MnCuFe8Pd4Ni2 (I4/mmm)

This crystal was built from MnFe4Pd2Ni (P4/mmm; itself made from FePd by substitution) by replacing 50% of the Mn by Cu in an ordered pattern.

How was it computed?
Structure relaxed by PBEsol in the program VASP. Also run on that structure: r2SCAN (VASP). Relaxed separately: the machine-learned potential PET-OMat-S.

Computing times, on virtual CPUs of a shared Intel Xeon server
Method | k-points | One run
PBEsol (VASP) | 8×8×8 | not given
r2SCAN (VASP) | 8×8×8 | not given
TASK (VASP) | 8×8×8 | not given
PET-OMat-S | n/a | under 1 s on 1 CPU
PBEsol+DMFT (w2dynamics) | 10×10×10 | 39 min on 16 CPUs
One run is the wall time to compute the 16-atom cell from scratch, at fixed geometry with those k-points, plus any analysis of its bands, orbitals and charges, which differs between methods. DMFT's k-points and times are for primitive cells, which can have fewer atoms, and one run covers its bands and all the iterations of its loop.

The formation energy's elemental references include antiferromagnetic fcc Mn. The spins were started parallel, and another order may lie lower.

Where are the atoms?
The crystal is tetragonal (I4/mmm). Its primitive cell in POSCAR format:
MnCuFe8Pd4Ni2
1.0
-2.5875 0 -2.5875
-2.5875 0 2.5875
2.5875 14.3224 0
Cu Mn Fe Ni Pd
1 1 8 2 4
Direct
0 0.5 0
0.5 0 0
0.3085 0.3085 0.6171
0.8085 0.8085 0.6171
0.4421 0.4421 0.8841
0.9421 0.9421 0.8841
0.0579 0.0579 0.1159
0.5579 0.5579 0.1159
0.1915 0.1915 0.3829
0.6915 0.6915 0.3829
0.25 0.75 0.5001
0.75 0.25 0.4999
0.3755 0.8755 0.7509
0.8755 0.3755 0.7511
0.1245 0.6245 0.2489
0.6245 0.1245 0.2491

What does the calculation predict?
Method | Formation energy (eV/atom) | Spin moment per atom (μB) | Volume per atom (Å³) | Bulk modulus (GPa)
PBEsol | 0.053 | 1.46 | 11.99 | n/a
PET-OMat-S | 0.019 | n/a | 12.71 | 117
r2SCAN | n/a | 1.83 | n/a | n/a

It has no band gap in PBEsol. In Quantum ESPRESSO, PBEsol converged to another spin state. Dynamical mean-field theory (PBEsol+DMFT in w2dynamics; U = 9.4 eV and J = 0.98 eV on Cu d; U = 6.6 eV and J = 0.82 eV on Fe d; U = 6 eV and J = 0.76 eV on Mn d; U = 8.5 eV and J = 0.93 eV on Ni d; U = 5.1 eV and J = 0.7 eV on Pd d) describes the paramagnet at 600 K. Such results depend on U and J. The paramagnet is a bad metal, in which d electrons of Mn and Fe scatter too strongly to form quasiparticles, so it has no mass enhancement. It has unscreened d moments of up to 2.5 μB.

What is known of its stability?
At 0 K, PET-OMat-S finds no imaginary vibration in a supercell of 64 atoms. In PBEsol it is unstable against its elements.